Relaxed structures: SmScSi

Films of SmScSi with (100) faces were cut to different thicknesses. Each has the bulk's composition, and bare surfaces. The in-plane lattice was held at the bulk's, and all atoms relaxed.

SmScSi (I4/mmm), spin-polarized, relaxed in r2SCAN:
{"group": "I4/mmm", "cell": {"a": 4.343, "c": 15.919}, "sites": [["Sc", "4c", 0, 0.5, 0], ["Si", "4e", 0, 0, 0.3806], ["Sm", "4e", 0, 0, 0.1753]]}

The (100) surface of SmScSi (I4/mmm), 4.2 Å film, spin-polarized, relaxed in PBEsol:
12
Lattice="15.6831 0 0 0 4.2428 0 0 0 15.1215" pbc="T T F"
Sc 7.842 0 6.019
Sm 4.764 2.121 6.267
Sm 10.919 2.121 6.267
Sc 0 0 6.859
Si 1.829 2.121 7.261
Si 13.854 2.121 7.261
Si 6.013 0 7.86
Si 9.67 0 7.86
Sc 7.842 2.121 8.263
Sm 3.077 0 8.854
Sm 12.606 0 8.854
Sc 0 2.121 9.102

The (100) surface of SmScSi (I4/mmm), 4.2 Å film, spin-polarized, relaxed in r2SCAN:
12
Lattice="15.9201 0 0 0 4.3431 0 0 0 15.1215" pbc="T T F"
Sc 7.96 0 6.016
Sm 4.856 2.172 6.239
Sm 11.064 2.172 6.239
Sc 0 0 6.868
Si 1.859 2.172 7.269
Si 14.061 2.172 7.269
Si 6.101 0 7.853
Si 9.819 0 7.853
Sc 7.96 2.172 8.253
Sm 3.104 0 8.883
Sm 12.817 0 8.883
Sc 0 2.172 9.106
